Relaxed structures: K5AuBi2

In K5AuBi2, one K atom in 20 (next to 6 Bi and 8 K) was replaced by Na, Rb or Cs. All runs used one cell of 32 atoms, in which the atoms and the lattice relaxed.

K5AuBi2 (R-3m), relaxed in SG4 (VASP):
{"group": "R-3m", "cell": {"a": 6.024, "c": 29.127}, "sites": [["Au", "3b", 0, 0, 0.5], ["Bi", "6c", 0, 0, 0.4067], ["K", "3a", 0, 0, 0], ["K", "6c", 0, 0, 0.1331], ["K", "6c", 0, 0, 0.2815]]}

K5AuBi2 (R-3m), relaxed in r2SCANh (VASP):
{"group": "R-3m", "cell": {"a": 6.018, "c": 29.305}, "sites": [["Au", "3b", 0, 0, 0.5], ["Bi", "6c", 0, 0, 0.407], ["K", "3a", 0, 0, 0], ["K", "6c", 0, 0, 0.1331], ["K", "6c", 0, 0, 0.2826]]}

Na substituting for K (next to 6 Bi and 8 K) in K5AuBi2 (R-3m), 1 in 20, relaxed in HSE06 (VASP):
{"group": "R-3m", "cell": {"a": 12.097, "c": 29.409}, "sites": [["Au", "3b", 0, 0, 0.5], ["Au", "9d", 0, 0.5, 0.5], ["Bi", "6c", 0, 0, 0.407], ["Bi", "18h", 0.0008, 0.5004, 0.593], ["K", "6c", 0, 0, 0.129], ["K", "6c", 0, 0, 0.2819], ["K", "9e", 0, 0.5, 0], ["K", "18h", 0.0008, 0.5004, 0.1319], ["K", "18h", 0.0027, 0.5013, 0.7166], ["Na", "3a", 0, 0, 0]]}

Na substituting for K (next to 6 Bi and 8 K) in K5AuBi2 (R-3m), 1 in 20, relaxed in PBEsol (VASP):
{"group": "R-3m", "cell": {"a": 11.95, "c": 28.997}, "sites": [["Au", "3b", 0, 0, 0.5], ["Au", "9d", 0, 0.5, 0.5], ["Bi", "6c", 0, 0, 0.4063], ["Bi", "18h", 0.0007, 0.5004, 0.5937], ["K", "6c", 0, 0, 0.1304], ["K", "6c", 0, 0, 0.2813], ["K", "9e", 0, 0.5, 0], ["K", "18h", 0.0007, 0.5004, 0.1331], ["K", "18h", 0.0026, 0.5013, 0.7172], ["Na", "3a", 0, 0, 0]]}

Na substituting for K (next to 6 Bi and 8 K) in K5AuBi2 (R-3m), 1 in 20, relaxed in r2SCAN (VASP):
{"group": "R-3m", "cell": {"a": 12.028, "c": 29.294}, "sites": [["Au", "3b", 0, 0, 0.5], ["Au", "9d", 0, 0.5, 0.5], ["Bi", "6c", 0, 0, 0.4066], ["Bi", "18h", 0.001, 0.5005, 0.5934], ["K", "6c", 0, 0, 0.1307], ["K", "6c", 0, 0, 0.2821], ["K", "9e", 0, 0.5, 0], ["K", "18h", 0.0007, 0.5003, 0.1334], ["K", "18h", 0.0023, 0.5011, 0.7165], ["Na", "3a", 0, 0, 0]]}

Na substituting for K (next to 6 Bi and 8 K) in K5AuBi2 (R-3m), 1 in 20, relaxed in SG4 (VASP):
{"group": "R-3m", "cell": {"a": 12.018, "c": 29.029}, "sites": [["Au", "3b", 0, 0, 0.5], ["Au", "9d", 0, 0.5, 0.5], ["Bi", "6c", 0, 0, 0.4064], ["Bi", "18h", 0.0007, 0.5004, 0.5936], ["K", "6c", 0, 0, 0.1304], ["K", "6c", 0, 0, 0.2809], ["K", "9e", 0, 0.5, 0], ["K", "18h", 0.0008, 0.5004, 0.1333], ["K", "18h", 0.0027, 0.5013, 0.7175], ["Na", "3a", 0, 0, 0]]}

Na substituting for K (next to 6 Bi and 8 K) in K5AuBi2 (R-3m), 1 in 20, relaxed in r2SCANh (VASP):
{"group": "R-3m", "cell": {"a": 12.006, "c": 29.209}, "sites": [["Au", "3b", 0, 0, 0.5], ["Au", "9d", 0, 0.5, 0.5], ["Bi", "6c", 0, 0, 0.4067], ["Bi", "18h", 0.0009, 0.5005, 0.5933], ["K", "6c", 0, 0, 0.1306], ["K", "6c", 0, 0, 0.2822], ["K", "9e", 0, 0.5, 0], ["K", "18h", 0.0006, 0.5003, 0.1333], ["K", "18h", 0.0022, 0.5011, 0.7165], ["Na", "3a", 0, 0, 0]]}

Rb substituting for K (next to 6 Bi and 8 K) in K5AuBi2 (R-3m), 1 in 20, relaxed in HSE06 (VASP):
{"group": "R-3m", "cell": {"a": 12.143, "c": 29.588}, "sites": [["Au", "3b", 0, 0, 0.5], ["Au", "9d", 0, 0.5, 0.5], ["Bi", "6c", 0, 0, 0.4075], ["Bi", "18h", 0.0009, 0.5005, 0.4076], ["K", "6c", 0, 0, 0.1327], ["K", "6c", 0, 0, 0.2826], ["K", "9e", 0, 0.5, 0], ["K", "18h", 0.0003, 0.5002, 0.8685], ["K", "18h", 0.0007, 0.5003, 0.2819], ["Rb", "3a", 0, 0, 0]]}

Rb substituting for K (next to 6 Bi and 8 K) in K5AuBi2 (R-3m), 1 in 20, relaxed in PBEsol (VASP):
{"group": "R-3m", "cell": {"a": 11.993, "c": 29.149}, "sites": [["Au", "3b", 0, 0, 0.5], ["Au", "9d", 0, 0.5, 0.5], ["Bi", "6c", 0, 0, 0.4068], ["Bi", "18h", 0.0008, 0.5004, 0.4068], ["K", "6c", 0, 0, 0.1339], ["K", "6c", 0, 0, 0.2821], ["K", "9e", 0, 0.5, 0], ["K", "18h", 0.0003, 0.5001, 0.8672], ["K", "18h", 0.0006, 0.5003, 0.2814], ["Rb", "3a", 0, 0, 0]]}

Rb substituting for K (next to 6 Bi and 8 K) in K5AuBi2 (R-3m), 1 in 20, relaxed in r2SCAN (VASP):
{"group": "R-3m", "cell": {"a": 12.074, "c": 29.454}, "sites": [["Au", "3b", 0, 0, 0.5], ["Au", "9d", 0, 0.5, 0.5], ["Bi", "6c", 0, 0, 0.4071], ["Bi", "18h", 0.001, 0.5005, 0.4072], ["K", "6c", 0, 0, 0.1342], ["K", "6c", 0, 0, 0.283], ["K", "9e", 0, 0.5, 0], ["K", "18h", 0.0003, 0.5001, 0.8669], ["K", "18h", 0.0005, 0.5003, 0.2822], ["Rb", "3a", 0, 0, 0]]}

Rb substituting for K (next to 6 Bi and 8 K) in K5AuBi2 (R-3m), 1 in 20, relaxed in SG4 (VASP):
{"group": "R-3m", "cell": {"a": 12.061, "c": 29.186}, "sites": [["Au", "3b", 0, 0, 0.5], ["Au", "9d", 0, 0.5, 0.5], ["Bi", "6c", 0, 0, 0.4069], ["Bi", "18h", 0.0008, 0.5004, 0.4069], ["K", "6c", 0, 0, 0.1341], ["K", "6c", 0, 0, 0.2818], ["K", "9e", 0, 0.5, 0], ["K", "18h", 0.0003, 0.5001, 0.867], ["K", "18h", 0.0007, 0.5003, 0.2812], ["Rb", "3a", 0, 0, 0]]}

Rb substituting for K (next to 6 Bi and 8 K) in K5AuBi2 (R-3m), 1 in 20, relaxed in r2SCANh (VASP):
{"group": "R-3m", "cell": {"a": 12.052, "c": 29.367}, "sites": [["Au", "3b", 0, 0, 0.5], ["Au", "9d", 0, 0.5, 0.5], ["Bi", "6c", 0, 0, 0.4071], ["Bi", "18h", 0.001, 0.5005, 0.4072], ["K", "6c", 0, 0, 0.134], ["K", "6c", 0, 0, 0.2829], ["K", "9e", 0, 0.5, 0], ["K", "18h", 0.0002, 0.5001, 0.867], ["K", "18h", 0.0005, 0.5002, 0.2823], ["Rb", "3a", 0, 0, 0]]}

Cs substituting for K (next to 6 Bi and 8 K) in K5AuBi2 (R-3m), 1 in 20, relaxed in HSE06 (VASP):
{"group": "R-3m", "cell": {"a": 12.164, "c": 29.687}, "sites": [["Au", "3b", 0, 0, 0.5], ["Au", "9d", 0, 0.5, 0.5], ["Bi", "6c", 0, 0, 0.4078], ["Bi", "18h", 0.0021, 0.5011, 0.4079], ["Cs", "3a", 0, 0, 0], ["K", "6c", 0, 0, 0.1339], ["K", "6c", 0, 0, 0.2829], ["K", "9e", 0, 0.5, 0], ["K", "18h", 0.0008, 0.5004, 0.8686], ["K", "18h", 0.0014, 0.5007, 0.2813]]}

Cs substituting for K (next to 6 Bi and 8 K) in K5AuBi2 (R-3m), 1 in 20, relaxed in PBEsol (VASP):
{"group": "R-3m", "cell": {"a": 12.01, "c": 29.24}, "sites": [["Au", "3b", 0, 0, 0.5], ["Au", "9d", 0, 0.5, 0.5], ["Bi", "6c", 0, 0, 0.407], ["Bi", "18h", 0.0018, 0.5009, 0.4072], ["Cs", "3a", 0, 0, 0], ["K", "6c", 0, 0, 0.1349], ["K", "6c", 0, 0, 0.2824], ["K", "9e", 0, 0.5, 0], ["K", "18h", 0.0006, 0.5003, 0.8673], ["K", "18h", 0.0012, 0.5006, 0.281]]}

Cs substituting for K (next to 6 Bi and 8 K) in K5AuBi2 (R-3m), 1 in 20, relaxed in r2SCAN (VASP):
{"group": "R-3m", "cell": {"a": 12.096, "c": 29.551}, "sites": [["Au", "3b", 0, 0, 0.5], ["Au", "9d", 0, 0.5, 0.5], ["Bi", "6c", 0, 0, 0.4074], ["Bi", "18h", 0.0026, 0.5013, 0.4076], ["Cs", "3a", 0, 0, 0], ["K", "6c", 0, 0, 0.1354], ["K", "6c", 0, 0, 0.2834], ["K", "9e", 0, 0.5, 0], ["K", "18h", 0.0006, 0.5003, 0.8671], ["K", "18h", 0.0009, 0.5005, 0.2818]]}

Cs substituting for K (next to 6 Bi and 8 K) in K5AuBi2 (R-3m), 1 in 20, relaxed in SG4 (VASP):
{"group": "R-3m", "cell": {"a": 12.078, "c": 29.272}, "sites": [["Au", "3b", 0, 0, 0.5], ["Au", "9d", 0, 0.5, 0.5], ["Bi", "6c", 0, 0, 0.4071], ["Bi", "18h", 0.0016, 0.5008, 0.4073], ["Cs", "3a", 0, 0, 0], ["K", "6c", 0, 0, 0.1351], ["K", "6c", 0, 0, 0.2821], ["K", "9e", 0, 0.5, 0], ["K", "18h", 0.0007, 0.5003, 0.8671], ["K", "18h", 0.0013, 0.5006, 0.2808]]}

Cs substituting for K (next to 6 Bi and 8 K) in K5AuBi2 (R-3m), 1 in 20, relaxed in r2SCANh (VASP):
{"group": "R-3m", "cell": {"a": 12.074, "c": 29.465}, "sites": [["Au", "3b", 0, 0, 0.5], ["Au", "9d", 0, 0.5, 0.5], ["Bi", "6c", 0, 0, 0.4074], ["Bi", "18h", 0.0026, 0.5013, 0.4076], ["Cs", "3a", 0, 0, 0], ["K", "6c", 0, 0, 0.1352], ["K", "6c", 0, 0, 0.2834], ["K", "9e", 0, 0.5, 0], ["K", "18h", 0.0006, 0.5003, 0.8672], ["K", "18h", 0.0009, 0.5005, 0.2819]]}
